Relaxed structures: CdHg5S2Te4

In CdHg5S2Te4, one Te atom in 12 (site 3 of 4) was replaced by P, Se or Sb. All runs used one cell of 36 atoms, in which the atoms and the lattice relaxed.

CdHg5S2Te4 (P3m1), relaxed in r2SCAN (VASP):
{"group": "P3m1", "cell": {"a": 4.501, "c": 22.05}, "sites": [["Cd", "1b", "1/3", "2/3", 0.3438], ["Hg", "1a", 0, 0, 0.5202], ["Hg", "1a", 0, 0, 0.991], ["Hg", "1b", "1/3", "2/3", 0.8131], ["Hg", "1c", "2/3", "1/3", 0.1678], ["Hg", "1c", "2/3", "1/3", 0.6659], ["S", "1a", 0, 0, 0.6363], ["S", "1c", "2/3", "1/3", 0.7831], ["Te", "1a", 0, 0, 0.1189], ["Te", "1b", "1/3", "2/3", 0.4717], ["Te", "1b", "1/3", "2/3", 0.9425], ["Te", "1c", "2/3", "1/3", 0.2958]]}

CdHg5S2Te4 (P3m1), relaxed in vdW-DF2 (VASP):
{"group": "P3m1", "cell": {"a": 4.708, "c": 23.04}, "sites": [["Cd", "1b", "1/3", "2/3", 0.3437], ["Hg", "1a", 0, 0, 0.5197], ["Hg", "1a", 0, 0, 0.991], ["Hg", "1b", "1/3", "2/3", 0.8129], ["Hg", "1c", "2/3", "1/3", 0.1689], ["Hg", "1c", "2/3", "1/3", 0.666], ["S", "1a", 0, 0, 0.6355], ["S", "1c", "2/3", "1/3", 0.7827], ["Te", "1a", 0, 0, 0.1193], ["Te", "1b", "1/3", "2/3", 0.4708], ["Te", "1b", "1/3", "2/3", 0.9423], ["Te", "1c", "2/3", "1/3", 0.2973]]}

P substituting for Te (site 3 of 4) in CdHg5S2Te4 (P3m1), 1 in 12, relaxed in r2SCAN (VASP):
{"group": "P31m", "cell": {"a": 7.721, "c": 21.952}, "sites": [["Cd", "1a", 0, 0, 0.3553], ["Cd", "2b", "1/3", "2/3", 0.349], ["Hg", "1a", 0, 0, 0.8103], ["Hg", "2b", "1/3", "2/3", 0.8104], ["Hg", "3c", 0, 0.293, 0.5139], ["Hg", "3c", 0, 0.3333, 0.9921], ["Hg", "3c", 0, 0.6672, 0.6616], ["Hg", "3c", 0, 0.6677, 0.1721], ["P", "1a", 0, 0, 0.4699], ["S", "3c", 0, 0.333, 0.6325], ["S", "3c", 0, 0.6663, 0.7808], ["Te", "1a", 0, 0, 0.9415], ["Te", "2b", "1/3", "2/3", 0.4765], ["Te", "2b", "1/3", "2/3", 0.9416], ["Te", "3c", 0, 0.3341, 0.1202], ["Te", "3c", 0, 0.6702, 0.2994]]}

P substituting for Te (site 3 of 4) in CdHg5S2Te4 (P3m1), 1 in 12, relaxed in PBEsol (Quantum ESPRESSO):
{"group": "P31m", "cell": {"a": 7.648, "c": 21.81}, "sites": [["Cd", "1a", 0, 0, 0.3561], ["Cd", "2b", "1/3", "2/3", 0.3492], ["Hg", "1a", 0, 0, 0.8098], ["Hg", "2b", "1/3", "2/3", 0.81], ["Hg", "3c", 0, 0.2939, 0.5145], ["Hg", "3c", 0, 0.3334, 0.9922], ["Hg", "3c", 0, 0.6671, 0.6616], ["Hg", "3c", 0, 0.6678, 0.1724], ["P", "1a", 0, 0, 0.4703], ["S", "3c", 0, 0.333, 0.6323], ["S", "3c", 0, 0.6663, 0.7805], ["Te", "1a", 0, 0, 0.9409], ["Te", "2b", "1/3", "2/3", 0.4765], ["Te", "2b", "1/3", "2/3", 0.9409], ["Te", "3c", 0, 0.3342, 0.12], ["Te", "3c", 0, 0.6709, 0.2996]]}

P substituting for Te (site 3 of 4) in CdHg5S2Te4 (P3m1), 1 in 12, relaxed in vdW-DF2 (VASP):
{"group": "P31m", "cell": {"a": 8.073, "c": 22.956}, "sites": [["Cd", "1a", 0, 0, 0.354], ["Cd", "2b", "1/3", "2/3", 0.3493], ["Hg", "1a", 0, 0, 0.8107], ["Hg", "2b", "1/3", "2/3", 0.8102], ["Hg", "3c", 0, 0.2912, 0.5137], ["Hg", "3c", 0, 0.3337, 0.9922], ["Hg", "3c", 0, 0.6681, 0.1732], ["Hg", "3c", 0, 0.6709, 0.662], ["P", "1a", 0, 0, 0.4682], ["S", "3c", 0, 0.3335, 0.6313], ["S", "3c", 0, 0.6663, 0.7803], ["Te", "1a", 0, 0, 0.9416], ["Te", "2b", "1/3", "2/3", 0.4755], ["Te", "2b", "1/3", "2/3", 0.9413], ["Te", "3c", 0, 0.3342, 0.1206], ["Te", "3c", 0, 0.6693, 0.3009]]}

Se substituting for Te (site 3 of 4) in CdHg5S2Te4 (P3m1), 1 in 12, relaxed in r2SCAN (VASP):
{"group": "P31m", "cell": {"a": 7.767, "c": 21.971}, "sites": [["Cd", "1a", 0, 0, 0.3527], ["Cd", "2b", "1/3", "2/3", 0.3435], ["Hg", "1a", 0, 0, 0.8119], ["Hg", "2b", "1/3", "2/3", 0.8126], ["Hg", "3c", 0, 0.323, 0.5174], ["Hg", "3c", 0, 0.3331, 0.9916], ["Hg", "3c", 0, 0.6625, 0.6642], ["Hg", "3c", 0, 0.6707, 0.1697], ["S", "3c", 0, 0.3304, 0.6342], ["S", "3c", 0, 0.6663, 0.7819], ["Se", "1a", 0, 0, 0.4733], ["Te", "1a", 0, 0, 0.9421], ["Te", "2b", "1/3", "2/3", 0.4716], ["Te", "2b", "1/3", "2/3", 0.9424], ["Te", "3c", 0, 0.3359, 0.1198], ["Te", "3c", 0, 0.6719, 0.2979]]}

Se substituting for Te (site 3 of 4) in CdHg5S2Te4 (P3m1), 1 in 12, relaxed in PBEsol (Quantum ESPRESSO):
{"group": "P31m", "cell": {"a": 7.696, "c": 21.826}, "sites": [["Cd", "1a", 0, 0, 0.3533], ["Cd", "2b", "1/3", "2/3", 0.3437], ["Hg", "1a", 0, 0, 0.8116], ["Hg", "2b", "1/3", "2/3", 0.8119], ["Hg", "3c", 0, 0.3221, 0.5179], ["Hg", "3c", 0, 0.3333, 0.9917], ["Hg", "3c", 0, 0.6639, 0.6641], ["Hg", "3c", 0, 0.6708, 0.17], ["S", "3c", 0, 0.3311, 0.6343], ["S", "3c", 0, 0.6664, 0.7817], ["Se", "1a", 0, 0, 0.4736], ["Te", "1a", 0, 0, 0.9418], ["Te", "2b", "1/3", "2/3", 0.4715], ["Te", "2b", "1/3", "2/3", 0.9418], ["Te", "3c", 0, 0.3362, 0.1196], ["Te", "3c", 0, 0.6724, 0.298]]}

Se substituting for Te (site 3 of 4) in CdHg5S2Te4 (P3m1), 1 in 12, relaxed in vdW-DF2 (VASP):
{"group": "P31m", "cell": {"a": 8.123, "c": 22.955}, "sites": [["Cd", "1a", 0, 0, 0.3523], ["Cd", "2b", "1/3", "2/3", 0.3436], ["Hg", "1a", 0, 0, 0.8109], ["Hg", "2b", "1/3", "2/3", 0.8126], ["Hg", "3c", 0, 0.3231, 0.5169], ["Hg", "3c", 0, 0.3322, 0.9916], ["Hg", "3c", 0, 0.6611, 0.6641], ["Hg", "3c", 0, 0.672, 0.1709], ["S", "3c", 0, 0.3298, 0.6335], ["S", "3c", 0, 0.6662, 0.7814], ["Se", "1a", 0, 0, 0.4721], ["Te", "1a", 0, 0, 0.9415], ["Te", "2b", "1/3", "2/3", 0.4708], ["Te", "2b", "1/3", "2/3", 0.9423], ["Te", "3c", 0, 0.3366, 0.1203], ["Te", "3c", 0, 0.6714, 0.2995]]}

Sb substituting for Te (site 3 of 4) in CdHg5S2Te4 (P3m1), 1 in 12, relaxed in r2SCAN (VASP):
{"group": "P31m", "cell": {"a": 7.762, "c": 22.147}, "sites": [["Cd", "1a", 0, 0, 0.3407], ["Cd", "2b", "1/3", "2/3", 0.3468], ["Hg", "1a", 0, 0, 0.8132], ["Hg", "2b", "1/3", "2/3", 0.8126], ["Hg", "3c", 0, 0.3128, 0.5204], ["Hg", "3c", 0, 0.3336, 0.9912], ["Hg", "3c", 0, 0.6629, 0.1684], ["Hg", "3c", 0, 0.6727, 0.6659], ["S", "3c", 0, 0.3363, 0.6363], ["S", "3c", 0, 0.6667, 0.783], ["Sb", "1a", 0, 0, 0.466], ["Te", "1a", 0, 0, 0.9422], ["Te", "2b", "1/3", "2/3", 0.4743], ["Te", "2b", "1/3", "2/3", 0.942], ["Te", "3c", 0, 0.3308, 0.1184], ["Te", "3c", 0, 0.663, 0.2953]]}

Sb substituting for Te (site 3 of 4) in CdHg5S2Te4 (P3m1), 1 in 12, relaxed in PBEsol (Quantum ESPRESSO):
{"group": "P31m", "cell": {"a": 7.687, "c": 22.007}, "sites": [["Cd", "1a", 0, 0, 0.3413], ["Cd", "2b", "1/3", "2/3", 0.3471], ["Hg", "1a", 0, 0, 0.8124], ["Hg", "2b", "1/3", "2/3", 0.8123], ["Hg", "3c", 0, 0.3142, 0.5209], ["Hg", "3c", 0, 0.3333, 0.9913], ["Hg", "3c", 0, 0.6629, 0.1687], ["Hg", "3c", 0, 0.6705, 0.6658], ["S", "3c", 0, 0.3356, 0.6364], ["S", "3c", 0, 0.6667, 0.7828], ["Sb", "1a", 0, 0, 0.4661], ["Te", "1a", 0, 0, 0.9415], ["Te", "2b", "1/3", "2/3", 0.4742], ["Te", "2b", "1/3", "2/3", 0.9416], ["Te", "3c", 0, 0.3306, 0.1181], ["Te", "3c", 0, 0.6631, 0.2954]]}

Sb substituting for Te (site 3 of 4) in CdHg5S2Te4 (P3m1), 1 in 12, relaxed in vdW-DF2 (VASP):
{"group": "P31m", "cell": {"a": 8.121, "c": 23.16}, "sites": [["Cd", "1a", 0, 0, 0.3384], ["Cd", "2b", "1/3", "2/3", 0.3469], ["Hg", "1a", 0, 0, 0.8145], ["Hg", "2b", "1/3", "2/3", 0.8123], ["Hg", "3c", 0, 0.3099, 0.5204], ["Hg", "3c", 0, 0.3348, 0.9912], ["Hg", "3c", 0, 0.661, 0.169], ["Hg", "3c", 0, 0.678, 0.6665], ["S", "3c", 0, 0.3371, 0.6358], ["S", "3c", 0, 0.6667, 0.7828], ["Sb", "1a", 0, 0, 0.464], ["Te", "1a", 0, 0, 0.9428], ["Te", "2b", "1/3", "2/3", 0.4732], ["Te", "2b", "1/3", "2/3", 0.9416], ["Te", "3c", 0, 0.3297, 0.1187], ["Te", "3c", 0, 0.662, 0.2964]]}
